Relaxed structures: SnBiSbTe4

Sheets with different numbers of (001) layers were taken from layered SnBiSbTe4, stacked as in the bulk. Indices refer to the conventional cell of the ordered crystal (C2/m). On the hexagonal axes of the simpler crystal in which Sb and Bi aren't told apart, (001) is of the type {0001}. Each sheet stands free in vacuum, and its atoms and in-plane lattice relaxed.

SnBiSbTe4 (C2/m), relaxed in rVV10:
{"group": "C2/m", "cell": {"a": 7.748, "b": 4.473, "c": 28.226, "beta": 95.17}, "sites": [["Bi", "4i", 0.0374, 0, 0.1113], ["Sb", "4i", 0.036, 0.5, 0.6077], ["Sn", "4i", 0.2487, 0, 0.7465], ["Te", "4i", 0.1045, 0.5, 0.8144], ["Te", "4i", 0.107, 0, 0.3212], ["Te", "4i", 0.1834, 0, 0.5485], ["Te", "4i", 0.1839, 0.5, 0.0494]]}

A sheet of SnBiSbTe4 (C2/m), 1 layer, relaxed in r2SCAN+rVV10:
7
Lattice="4.3537 0 0 -2.1769 3.7704 0 0 0 24.3013" pbc="T T F"
Te 0 2.491 6.568
Bi 2.177 3.748 8.284
Te 2.177 1.234 10.368
Sn 0 2.491 12.247
Te 2.177 3.748 14.11
Sb 2.177 1.234 16.087
Te 0 2.491 17.722

A sheet of SnBiSbTe4 (C2/m), 1 layer, relaxed in rVV10:
7
Lattice="4.4361 0 0 -2.218 3.8418 0 0 0 24.3013" pbc="T T F"
Te 0 2.538 6.461
Bi 2.218 3.819 8.202
Te 2.218 1.258 10.317
Sn 0 2.538 12.241
Te 2.218 3.819 14.152
Sb 2.218 1.257 16.175
Te 0 2.538 17.837

A sheet of SnBiSbTe4 (C2/m), 2 layers, relaxed in r2SCAN+rVV10:
14
Lattice="4.3642 0 0 -2.1821 3.7793 0 0 0 38.2895" pbc="T T F"
Te 0 2.479 6.528
Bi 2.182 3.739 8.237
Te 2.182 1.219 10.319
Sn 0 2.479 12.186
Te 2.182 3.738 14.052
Sb 2.182 1.219 16.015
Te 0 2.478 17.657
Te 2.182 3.736 20.633
Sb 2.182 1.216 22.275
Te 0 2.476 24.237
Sn 2.182 3.736 26.103
Te 2.182 1.216 27.971
Bi 0 2.476 30.052
Te 2.182 3.735 31.762

A sheet of SnBiSbTe4 (C2/m), 2 layers, relaxed in rVV10:
14
Lattice="4.4562 0 0 -2.2281 3.859 0 0 0 38.2895" pbc="T T F"
Te 0 2.53 6.435
Bi 2.228 3.817 8.163
Te 2.228 1.244 10.275
Sn 0 2.53 12.179
Te 2.228 3.816 14.098
Sb 2.228 1.244 16.097
Te 0 2.53 17.772
Te 2.228 3.815 20.517
Sb 2.228 1.243 22.193
Te 0 2.529 24.191
Sn 2.228 3.815 26.11
Te 2.228 1.242 28.014
Bi 0 2.529 30.126
Te 2.228 3.815 31.854
